Relaxed structures: AsP

In AsP, a fraction x of the As atoms was replaced by Sb. Every composition used one cell of 12 atoms with 6 of these sites, and the atoms and the lattice relaxed.

AsP (P-3m1), relaxed in LDA (VASP) (doubtful: it relaxed to a cell whose proportions differ from the given one's by over 8%):
{"group": "P-3m1", "cell": {"a": 3.409, "c": 8.054}, "sites": [["As", "2d", "1/3", "2/3", 0.1757], ["P", "2d", "1/3", "2/3", 0.66]]}

AsP (P-3m1), relaxed in SCAN+rVV10 (VASP):
{"group": "P-3m1", "cell": {"a": 3.429, "c": 9.395}, "sites": [["As", "2d", "1/3", "2/3", 0.185], ["P", "2d", "1/3", "2/3", 0.6765]]}

AsP (P-3m1), relaxed in HSE06+D3(BJ) (our DFT code) (doubtful: it relaxed to a cell whose proportions differ from the given one's by over 8%):
{"group": "P-3m1", "cell": {"a": 3.394, "c": 8.121}, "sites": [["As", "2d", "1/3", "2/3", 0.1768], ["P", "2d", "1/3", "2/3", 0.6633]]}

AsP (P-3m1), relaxed in optB88-vdW (SIESTA):
{"group": "P-3m1", "cell": {"a": 3.536, "c": 8.937}, "sites": [["As", "2d", "1/3", "2/3", 0.1826], ["P", "2d", "1/3", "2/3", 0.6677]]}

SbAs5P6 (P31m), relaxed in rVV10 (our DFT code):
{"group": "P31m", "cell": {"a": 6.171, "c": 8.965}, "sites": [["As", "2b", "1/3", "2/3", 0.1855], ["As", "3c", 0, 0.3344, 0.8159], ["P", "1a", 0, 0, 0.6716], ["P", "2b", "1/3", "2/3", 0.6698], ["P", "3c", 0, 0.3499, 0.3332], ["Sb", "1a", 0, 0, 0.1707]]}

SbAs5P6 (P31m), relaxed in r2SCAN+D4 (our DFT code):
{"group": "P31m", "cell": {"a": 6.036, "c": 9.15}, "sites": [["As", "2b", "1/3", "2/3", 0.811], ["As", "3c", 0, 0.6656, 0.1873], ["P", "1a", 0, 0, 0.3264], ["P", "2b", "1/3", "2/3", 0.3281], ["P", "3c", 0, 0.6506, 0.669], ["Sb", "1a", 0, 0, 0.8266]]}

SbAs5P6 (P31m), relaxed in HSE06+D3(BJ) (our DFT code) (doubtful: it relaxed to a cell whose proportions differ from the given one's by over 8%):
{"group": "P31m", "cell": {"a": 5.952, "c": 8.18}, "sites": [["As", "2b", "1/3", "2/3", 0.1814], ["As", "3c", 0, 0.3351, 0.82], ["P", "1a", 0, 0, 0.6647], ["P", "2b", "1/3", "2/3", 0.6615], ["P", "3c", 0, 0.3504, 0.3415], ["Sb", "1a", 0, 0, 0.1652]]}

SbAsP2 (Cm), relaxed in r2SCAN+D3(BJ) (our DFT code):
{"group": "Cm", "cell": {"a": 6.195, "b": 10.728, "c": 9.109, "beta": 90.44}, "sites": [["As", "2a", 0.0008, 0, 0.8048], ["As", "4b", 0.3319, 0.334, 0.1923], ["P", "2a", 0.3185, 0, 0.6648], ["P", "2a", 0.4808, 0.5, 0.3349], ["P", "4b", 0.0087, 0.3243, 0.3324], ["P", "4b", 0.3416, 0.3412, 0.6623], ["Sb", "2a", 0.3293, 0, 0.1801], ["Sb", "4b", 0.0031, 0.3325, 0.8207]]}

SbAsP2 (Cm), relaxed in rVV10 (our DFT code):
{"group": "Cm", "cell": {"a": 6.338, "b": 10.976, "c": 9.024, "beta": 90.55}, "sites": [["As", "2a", 0.0015, 0, 0.8075], ["As", "4b", 0.3313, 0.3338, 0.1899], ["P", "2a", 0.3182, 0, 0.6633], ["P", "2a", 0.4807, 0.5, 0.3361], ["P", "4b", 0.0086, 0.3243, 0.3339], ["P", "4b", 0.3418, 0.3414, 0.661], ["Sb", "2a", 0.329, 0, 0.1782], ["Sb", "4b", 0.0035, 0.3325, 0.8228]]}

SbAsP2 (Cm), relaxed in LDA (VASP) (doubtful: it relaxed to a cell whose proportions differ from the given one's by over 8%):
{"group": "Cm", "cell": {"a": 6.133, "b": 10.617, "c": 8.249, "beta": 90.13}, "sites": [["As", "2a", 0.3326, 0, 0.1888], ["As", "4b", 0.0017, 0.3342, 0.8143], ["P", "2a", 0.0141, 0, 0.3463], ["P", "2a", 0.3563, 0, 0.6511], ["P", "4b", 0.3255, 0.3237, 0.6564], ["P", "4b", 0.4892, 0.158, 0.3514], ["Sb", "2a", 0.0055, 0, 0.8281], ["Sb", "4b", 0.3292, 0.332, 0.1707]]}

SbAsP2 (Cm), relaxed in r2SCAN+D4 (our DFT code):
{"group": "Cm", "cell": {"a": 6.202, "b": 10.74, "c": 9.219, "beta": 90.44}, "sites": [["As", "2a", 0.3324, 0, 0.196], ["As", "4b", 0.0015, 0.3339, 0.8069], ["P", "2a", 0.0149, 0, 0.3344], ["P", "2a", 0.3524, 0, 0.6662], ["P", "4b", 0.3247, 0.3243, 0.6684], ["P", "4b", 0.4917, 0.1588, 0.3366], ["Sb", "2a", 0.0039, 0, 0.819], ["Sb", "4b", 0.3303, 0.3325, 0.1802]]}

SbAsP2 (Cm), relaxed in SCAN+rVV10 (VASP):
{"group": "Cm", "cell": {"a": 6.198, "b": 10.733, "c": 9.206, "beta": 90.4}, "sites": [["As", "2a", 0.3317, 0, 0.1954], ["As", "4b", 0.0019, 0.3338, 0.8075], ["P", "2a", 0.0144, 0, 0.3345], ["P", "2a", 0.3529, 0, 0.6667], ["P", "4b", 0.3251, 0.3244, 0.6685], ["P", "4b", 0.4913, 0.1585, 0.3364], ["Sb", "2a", 0.0041, 0, 0.8211], ["Sb", "4b", 0.3301, 0.3326, 0.1787]]}

SbAsP2 (Cm), relaxed in HSE06+D3(BJ) (our DFT code) (doubtful: it relaxed to a cell whose proportions differ from the given one's by over 8%):
{"group": "Cm", "cell": {"a": 6.102, "b": 10.564, "c": 8.284, "beta": 90.37}, "sites": [["As", "2a", 0.4997, 0.5, 0.8115], ["As", "4b", 0.3326, 0.3343, 0.1857], ["P", "2a", 0.318, 0, 0.6571], ["P", "2a", 0.4799, 0.5, 0.3448], ["P", "4b", 0.0092, 0.324, 0.3404], ["P", "4b", 0.3418, 0.3416, 0.6525], ["Sb", "2a", 0.3284, 0, 0.1729], ["Sb", "4b", 0.0034, 0.3318, 0.8284]]}

SbAsP2 (Cm), relaxed in optB88-vdW (SIESTA):
{"group": "Cm", "cell": {"a": 6.377, "b": 11.042, "c": 9.014, "beta": 90.54}, "sites": [["As", "2a", 0.3319, 0, 0.1923], ["As", "4b", 0.0018, 0.3338, 0.8097], ["P", "2a", 0.0153, 0, 0.3398], ["P", "2a", 0.3519, 0, 0.6609], ["P", "4b", 0.3247, 0.3245, 0.6632], ["P", "4b", 0.4917, 0.1586, 0.342], ["Sb", "2a", 0.0043, 0, 0.8217], ["Sb", "4b", 0.3301, 0.3326, 0.1776]]}

Sb5AsP6 (P31m), relaxed in rVV10 (our DFT code):
{"group": "P31m", "cell": {"a": 6.504, "c": 9.066}, "sites": [["As", "1a", 0, 0, 0.1944], ["P", "1a", 0, 0, 0.6557], ["P", "2b", "1/3", "2/3", 0.6588], ["P", "3c", 0, 0.3154, 0.3385], ["Sb", "2b", "1/3", "2/3", 0.1826], ["Sb", "3c", 0, 0.3316, 0.8172]]}

Sb5AsP6 (P31m), relaxed in r2SCAN+D4 (our DFT code):
{"group": "P31m", "cell": {"a": 6.367, "c": 9.291}, "sites": [["As", "1a", 0, 0, 0.802], ["P", "1a", 0, 0, 0.3414], ["P", "2b", "1/3", "2/3", 0.3386], ["P", "3c", 0, 0.6843, 0.6641], ["Sb", "2b", "1/3", "2/3", 0.8144], ["Sb", "3c", 0, 0.6683, 0.1861]]}

Sb5AsP6 (P31m), relaxed in HSE06+D3(BJ) (our DFT code):
{"group": "P31m", "cell": {"a": 6.249, "c": 8.357}, "sites": [["As", "1a", 0, 0, 0.81], ["P", "1a", 0, 0, 0.3533], ["P", "2b", "1/3", "2/3", 0.3475], ["P", "3c", 0, 0.6851, 0.6548], ["Sb", "2b", "1/3", "2/3", 0.8231], ["Sb", "3c", 0, 0.6698, 0.177]]}

SbP (P-3m1), relaxed in r2SCAN+D3(BJ) (our DFT code):
{"group": "P-3m1", "cell": {"a": 3.718, "c": 9.223}, "sites": [["P", "2d", "1/3", "2/3", 0.66], ["Sb", "2d", "1/3", "2/3", 0.1871]]}

SbP (P-3m1), relaxed in rVV10 (our DFT code):
{"group": "P-3m1", "cell": {"a": 3.801, "c": 9.099}, "sites": [["P", "2d", "1/3", "2/3", 0.6581], ["Sb", "2d", "1/3", "2/3", 0.1848]]}

SbP (P-3m1), relaxed in LDA (VASP) (doubtful: it relaxed to a cell whose proportions differ from the given one's by over 8%):
{"group": "P-3m1", "cell": {"a": 3.672, "c": 8.417}, "sites": [["P", "2d", "1/3", "2/3", 0.6483], ["Sb", "2d", "1/3", "2/3", 0.1788]]}

SbP (P-3m1), relaxed in r2SCAN+D4 (our DFT code):
{"group": "P-3m1", "cell": {"a": 3.723, "c": 9.329}, "sites": [["P", "2d", "1/3", "2/3", 0.3391], ["Sb", "2d", "1/3", "2/3", 0.812]]}

SbP (P-3m1), relaxed in HSE06+D3(BJ) (our DFT code):
{"group": "P-3m1", "cell": {"a": 3.651, "c": 8.404}, "sites": [["P", "2d", "1/3", "2/3", 0.3486], ["Sb", "2d", "1/3", "2/3", 0.8211]]}

SbP (P-3m1), relaxed in optB88-vdW (SIESTA):
{"group": "P-3m1", "cell": {"a": 3.825, "c": 9.087}, "sites": [["P", "2d", "1/3", "2/3", 0.6557], ["Sb", "2d", "1/3", "2/3", 0.1842]]}
